Relaxed structures: Mg2SiO4

A uniaxial stress strained Mg2SiO4 along [1-100]. Positive strain is tensile. The atoms and the rest of the lattice relaxed, so that the only stress is the imposed one.

Mg2SiO4 (P-3m1), -2.4% uniaxial strain along [1-100], relaxed in r2SCAN:
{"group": "C2/m", "cell": {"a": 10.04, "b": 5.999, "c": 4.79, "beta": 90.2}, "sites": [["Mg", "2a", 0, 0, 0], ["Mg", "2d", 0, 0.5, 0.5], ["Mg", "4f", 0.25, 0.25, 0.5], ["O", "4i", 0.1686, 0.5, 0.2644], ["O", "4i", 0.1839, 0, 0.2244], ["O", "8j", 0.0944, 0.2848, 0.7772], ["Si", "4i", 0.1684, 0.5, 0.9273]]}

Mg2SiO4 (P-3m1), -2.4% uniaxial strain along [1-100], relaxed in PBEsol:
{"group": "C2/m", "cell": {"a": 10.054, "b": 6.008, "c": 4.803, "beta": 90.2}, "sites": [["Mg", "2a", 0, 0, 0], ["Mg", "2d", 0, 0.5, 0.5], ["Mg", "4f", 0.25, 0.25, 0.5], ["O", "4i", 0.1687, 0.5, 0.2661], ["O", "4i", 0.1835, 0, 0.2244], ["O", "8j", 0.0941, 0.284, 0.7775], ["Si", "4i", 0.1684, 0.5, 0.9282]]}

Mg2SiO4 (P-3m1), -1.2% uniaxial strain along [1-100], relaxed in r2SCAN:
{"group": "C2/m", "cell": {"a": 10.163, "b": 5.969, "c": 4.783, "beta": 90.12}, "sites": [["Mg", "2a", 0, 0, 0], ["Mg", "2d", 0, 0.5, 0.5], ["Mg", "4f", 0.25, 0.25, 0.5], ["O", "4i", 0.1676, 0.5, 0.2647], ["O", "4i", 0.1861, 0, 0.2237], ["O", "8j", 0.0944, 0.2837, 0.7769], ["Si", "4i", 0.1676, 0.5, 0.9272]]}

Mg2SiO4 (P-3m1), -1.2% uniaxial strain along [1-100], relaxed in PBEsol:
{"group": "C2/m", "cell": {"a": 10.177, "b": 5.977, "c": 4.797, "beta": 90.12}, "sites": [["Mg", "2a", 0, 0, 0], ["Mg", "2d", 0, 0.5, 0.5], ["Mg", "4f", 0.25, 0.25, 0.5], ["O", "4i", 0.1677, 0.5, 0.2664], ["O", "4i", 0.1856, 0, 0.2236], ["O", "8j", 0.0941, 0.2829, 0.7772], ["Si", "4i", 0.1676, 0.5, 0.928]]}

Mg2SiO4 (P-3m1), +1.2% uniaxial strain along [1-100], relaxed in r2SCAN:
{"group": "C2/m", "cell": {"a": 10.41, "b": 5.91, "c": 4.771, "beta": 90.14}, "sites": [["Mg", "2a", 0, 0, 0], ["Mg", "2d", 0, 0.5, 0.5], ["Mg", "4f", 0.25, 0.25, 0.5], ["O", "4i", 0.1657, 0.5, 0.7347], ["O", "4i", 0.1909, 0, 0.777], ["O", "8j", 0.0939, 0.2815, 0.2233], ["Si", "4i", 0.1656, 0.5, 0.0732]]}

Mg2SiO4 (P-3m1), +1.2% uniaxial strain along [1-100], relaxed in PBEsol:
{"group": "C2/m", "cell": {"a": 10.425, "b": 5.918, "c": 4.784, "beta": 90.15}, "sites": [["Mg", "2a", 0, 0, 0], ["Mg", "2d", 0, 0.5, 0.5], ["Mg", "4f", 0.25, 0.25, 0.5], ["O", "4i", 0.1657, 0.5, 0.733], ["O", "4i", 0.1903, 0, 0.7773], ["O", "8j", 0.0937, 0.2808, 0.2231], ["Si", "4i", 0.1656, 0.5, 0.0723]]}

Mg2SiO4 (P-3m1), +2.4% uniaxial strain along [1-100], relaxed in r2SCAN:
{"group": "C2/m", "cell": {"a": 10.534, "b": 5.882, "c": 4.765, "beta": 90.31}, "sites": [["Mg", "2a", 0, 0, 0], ["Mg", "2d", 0, 0.5, 0.5], ["Mg", "4f", 0.25, 0.25, 0.5], ["O", "4i", 0.1648, 0.5, 0.7343], ["O", "4i", 0.1935, 0, 0.777], ["O", "8j", 0.0935, 0.2804, 0.2232], ["Si", "4i", 0.1645, 0.5, 0.0733]]}

Mg2SiO4 (P-3m1), +2.4% uniaxial strain along [1-100], relaxed in PBEsol:
{"group": "C2/m", "cell": {"a": 10.548, "b": 5.89, "c": 4.778, "beta": 90.31}, "sites": [["Mg", "2a", 0, 0, 0], ["Mg", "2d", 0, 0.5, 0.5], ["Mg", "4f", 0.25, 0.25, 0.5], ["O", "4i", 0.1648, 0.5, 0.7326], ["O", "4i", 0.1929, 0, 0.7775], ["O", "8j", 0.0933, 0.2797, 0.223], ["Si", "4i", 0.1645, 0.5, 0.0725]]}

Mg2SiO4 (P-3m1), +2.4% uniaxial strain along [1-100], relaxed in r2SCAN+D3(BJ):
{"group": "C2/m", "cell": {"a": 10.476, "b": 5.852, "c": 4.753, "beta": 90.27}, "sites": [["Mg", "2a", 0, 0, 0], ["Mg", "2d", 0, 0.5, 0.5], ["Mg", "4f", 0.25, 0.25, 0.5], ["O", "4i", 0.1648, 0.5, 0.7337], ["O", "4i", 0.1927, 0, 0.7774], ["O", "8j", 0.0934, 0.2796, 0.2234], ["Si", "4i", 0.1646, 0.5, 0.073]]}

Mg2SiO4 (P-3m1), +2.4% uniaxial strain along [1-100], other dimensions held, relaxed in r2SCAN:
{"group": "C2/m", "cell": {"a": 10.534, "b": 5.939, "c": 4.777, "beta": 90.0}, "sites": [["Mg", "2a", 0, 0, 0], ["Mg", "2d", 0, 0.5, 0.5], ["Mg", "4f", 0.25, 0.25, 0.5], ["O", "4i", 0.1654, 0.5, 0.265], ["O", "4i", 0.1928, 0, 0.2227], ["O", "8j", 0.0941, 0.2821, 0.7766], ["Si", "4i", 0.1652, 0.5, 0.9264]]}

Mg2SiO4 (P-3m1), +2.4% uniaxial strain along [1-100], other dimensions held, relaxed in PBEsol:
{"group": "C2/m", "cell": {"a": 10.548, "b": 5.947, "c": 4.791, "beta": 90.0}, "sites": [["Mg", "2a", 0, 0, 0], ["Mg", "2d", 0, 0.5, 0.5], ["Mg", "4f", 0.25, 0.25, 0.5], ["O", "4i", 0.1653, 0.5, 0.2668], ["O", "4i", 0.1923, 0, 0.2223], ["O", "8j", 0.0939, 0.2813, 0.7768], ["Si", "4i", 0.1652, 0.5, 0.9272]]}
